Relaxed structures: NbW3

Films of NbW3 with (010) faces were cut to different thicknesses. Each has the bulk's composition, and bare surfaces. Indices refer to the conventional cell of the ordered crystal (Cmmm). On the cubic axes of the simpler crystal in which Nb and W aren't told apart, (010) is of the type {110}. The in-plane lattice was held at the bulk's, and all atoms relaxed.

The (010) surface of NbW3 (Cmmm), 4.5 Å film, relaxed in PBEsol (GPAW):
8
Lattice="9.0149 0 0 0 3.1741 0 0 0 15.2455" pbc="T T F"
Nb 0 1.587 6.439
W 2.221 0 6.625
W 6.794 0 6.625
W 4.507 1.587 6.638
W 4.507 0 8.608
W 2.221 1.587 8.62
W 6.794 1.587 8.62
Nb 0 0 8.807

The (010) surface of NbW3 (Cmmm), 6.7 Å film, relaxed in PBEsol (GPAW):
12
Lattice="9.0149 0 0 0 3.1741 0 0 0 17.4909" pbc="T T F"
Nb 0 1.587 6.429
W 2.312 0 6.598
W 6.702 0 6.598
W 4.507 1.587 6.578
Nb 0 0 8.745
W 4.507 0 8.745
W 2.265 1.587 8.745
W 6.75 1.587 8.745
W 2.312 0 10.893
W 6.702 0 10.893
W 4.507 1.587 10.913
Nb 0 1.587 11.062

The (010) surface of NbW3 (Cmmm), 9.0 Å film, relaxed in PBEsol (GPAW):
16
Lattice="9.0149 0 0 0 3.1741 0 0 0 19.7364" pbc="T T F"
Nb 0 1.587 6.465
W 2.315 0 6.609
W 6.7 0 6.609
W 4.507 1.587 6.583
Nb 0 0 8.729
W 2.285 1.587 8.743
W 6.73 1.587 8.743
W 4.507 0 8.755
W 2.285 0 10.993
W 6.73 0 10.993
Nb 0 1.587 11.007
W 4.507 1.587 10.981
W 2.315 1.587 13.127
W 6.7 1.587 13.127
W 4.507 0 13.153
Nb 0 0 13.271
